Relaxed structures: PbSn4Se5

Films of PbSn4Se5 with (100) faces were cut to different thicknesses. Each has the bulk's composition, and bare surfaces. Indices refer to the conventional cell of the ordered crystal (I4/mmm). On the cubic axes of the simpler crystal in which Sn and Pb aren't told apart, (100) is of the type {110}. The in-plane lattice was held at the bulk's, and all atoms relaxed.

The (100) surface of PbSn4Se5 (I4/mmm), 4.2 Å film, relaxed in r2SCAN (VASP):
20
Lattice="30.2628 0 0 0 4.2784 0 0 0 15.1133" pbc="T T F"
Sn 9.034 2.139 6.443
Pb 15.131 2.139 6.424
Sn 21.229 2.139 6.443
Sn 3.023 2.139 6.548
Sn 27.24 2.139 6.548
Se 12.059 2.139 6.819
Se 18.204 2.139 6.819
Se 0 2.139 6.861
Se 6.055 2.139 6.928
Se 24.207 2.139 6.928
Se 9.076 0 8.186
Se 21.187 0 8.186
Se 3.073 0 8.294
Se 15.131 0 8.252
Se 27.19 0 8.294
Sn 12.109 0 8.565
Sn 18.154 0 8.565
Pb 0 0 8.689
Sn 6.098 0 8.67
Sn 24.165 0 8.67

The (100) surface of PbSn4Se5 (I4/mmm), 4.2 Å film, relaxed in LDA (CP2K):
20
Lattice="29.5985 0 0 0 4.1832 0 0 0 15.1133" pbc="T T F"
Sn 8.85 2.092 6.473
Pb 14.799 2.092 6.475
Sn 20.749 2.092 6.473
Sn 2.959 2.092 6.566
Sn 26.64 2.092 6.566
Se 0 2.092 6.836
Se 11.804 2.092 6.798
Se 17.794 2.092 6.798
Se 5.919 2.092 6.894
Se 23.68 2.092 6.894
Se 8.881 0 8.22
Se 20.718 0 8.22
Se 2.995 0 8.315
Se 14.799 0 8.278
Se 26.603 0 8.315
Sn 11.84 0 8.548
Sn 17.758 0 8.548
Pb 0 0 8.638
Sn 5.949 0 8.64
Sn 23.649 0 8.64

The (100) surface of PbSn4Se5 (I4/mmm), 6.3 Å film, relaxed in r2SCAN (VASP):
30
Lattice="30.2628 0 0 0 4.2784 0 0 0 17.2266" pbc="T T F"
Pb 15.131 2.139 6.513
Se 0 2.139 6.584
Sn 3.049 2.139 6.555
Sn 9.335 2.139 6.625
Se 11.998 2.139 6.582
Se 18.265 2.139 6.582
Sn 20.928 2.139 6.625
Sn 27.214 2.139 6.555
Se 5.788 2.139 6.68
Se 24.474 2.139 6.68
Pb 0 0 8.613
Se 3.04 0 8.613
Sn 5.893 0 8.613
Se 9.131 0 8.613
Sn 12.102 0 8.613
Se 15.131 0 8.613
Sn 18.161 0 8.613
Se 21.131 0 8.613
Sn 24.37 0 8.613
Se 27.223 0 8.613
Se 5.788 2.139 10.547
Se 24.474 2.139 10.547
Se 0 2.139 10.643
Sn 9.335 2.139 10.601
Se 11.998 2.139 10.644
Se 18.265 2.139 10.644
Sn 20.928 2.139 10.601
Sn 3.049 2.139 10.671
Pb 15.131 2.139 10.714
Sn 27.214 2.139 10.671

The (100) surface of PbSn4Se5 (I4/mmm), 6.3 Å film, relaxed in LDA (CP2K):
30
Lattice="29.5985 0 0 0 4.1832 0 0 0 17.2266" pbc="T T F"
Se 0 2.092 6.617
Sn 2.976 2.092 6.595
Sn 9.062 2.092 6.638
Se 11.735 2.092 6.628
Pb 14.799 2.092 6.582
Se 17.864 2.092 6.628
Sn 20.537 2.092 6.638
Sn 26.623 2.092 6.595
Se 5.712 2.092 6.699
Se 23.886 2.092 6.699
Pb 0 0 8.613
Se 2.972 0 8.613
Sn 5.822 0 8.613
Se 8.891 0 8.613
Sn 11.822 0 8.613
Se 14.799 0 8.613
Sn 17.776 0 8.613
Se 20.708 0 8.613
Sn 23.776 0 8.613
Se 26.627 0 8.613
Se 5.712 2.092 10.527
Se 23.886 2.092 10.527
Se 0 2.092 10.61
Sn 2.976 2.092 10.631
Sn 9.062 2.092 10.589
Se 11.735 2.092 10.599
Pb 14.799 2.092 10.645
Se 17.864 2.092 10.599
Sn 20.537 2.092 10.589
Sn 26.623 2.092 10.631

The (100) surface of PbSn4Se5 (I4/mmm), 8.5 Å film, relaxed in r2SCAN (VASP):
40
Lattice="30.2628 0 0 0 4.2784 0 0 0 19.34" pbc="T T F"
Sn 8.98 2.139 6.262
Pb 15.131 2.139 6.273
Sn 21.283 2.139 6.262
Sn 2.955 2.139 6.401
Sn 27.308 2.139 6.401
Se 12.056 2.139 6.524
Se 18.206 2.139 6.524
Se 0 2.139 6.621
Se 6.047 2.139 6.677
Se 24.216 2.139 6.677
Se 9.07 0 8.019
Se 21.193 0 8.019
Se 15.131 0 8.123
Se 3.064 0 8.164
Se 27.199 0 8.164
Sn 12.053 0 8.282
Sn 18.21 0 8.282
Sn 6.065 0 8.435
Sn 24.197 0 8.435
Pb 0 0 8.516
Pb 15.131 2.139 10.824
Sn 9.066 2.139 10.905
Sn 21.197 2.139 10.905
Sn 3.078 2.139 11.058
Sn 27.185 2.139 11.058
Se 0 2.139 11.217
Se 12.068 2.139 11.176
Se 18.195 2.139 11.176
Se 6.061 2.139 11.321
Se 24.201 2.139 11.321
Se 9.085 0 12.663
Se 15.131 0 12.719
Se 21.178 0 12.663
Se 3.075 0 12.816
Se 27.188 0 12.816
Sn 12.177 0 12.939
Sn 18.086 0 12.939
Pb 0 0 13.067
Sn 6.152 0 13.078
Sn 24.111 0 13.078

The (100) surface of PbSn4Se5 (I4/mmm), 8.5 Å film, relaxed in LDA (CP2K):
40
Lattice="29.5985 0 0 0 4.1832 0 0 0 19.34" pbc="T T F"
Sn 8.836 2.092 6.543
Pb 14.799 2.092 6.475
Sn 20.763 2.092 6.543
Se 11.801 2.092 6.557
Se 17.797 2.092 6.557
Se 0 2.092 6.651
Sn 2.933 2.092 6.69
Se 5.908 2.092 6.706
Se 23.691 2.092 6.706
Sn 26.665 2.092 6.69
Se 8.892 0 8.335
Sn 11.836 0 8.34
Se 14.799 0 8.316
Sn 17.763 0 8.34
Se 20.707 0 8.335
Pb 0 0 8.512
Se 2.995 0 8.488
Sn 5.939 0 8.486
Sn 23.659 0 8.486
Se 26.604 0 8.488
Pb 14.799 2.092 10.828
Sn 8.86 2.092 10.854
Se 11.804 2.092 10.851
Se 17.794 2.092 10.851
Sn 20.739 2.092 10.854
Se 0 2.092 11.024
Sn 2.964 2.092 11
Se 5.907 2.092 11.005
Se 23.691 2.092 11.005
Sn 26.635 2.092 11
Se 8.892 0 12.634
Sn 11.866 0 12.65
Sn 17.732 0 12.65
Se 20.707 0 12.634
Se 14.799 0 12.689
Se 2.998 0 12.783
Sn 5.964 0 12.797
Sn 23.635 0 12.797
Se 26.601 0 12.783
Pb 0 0 12.865
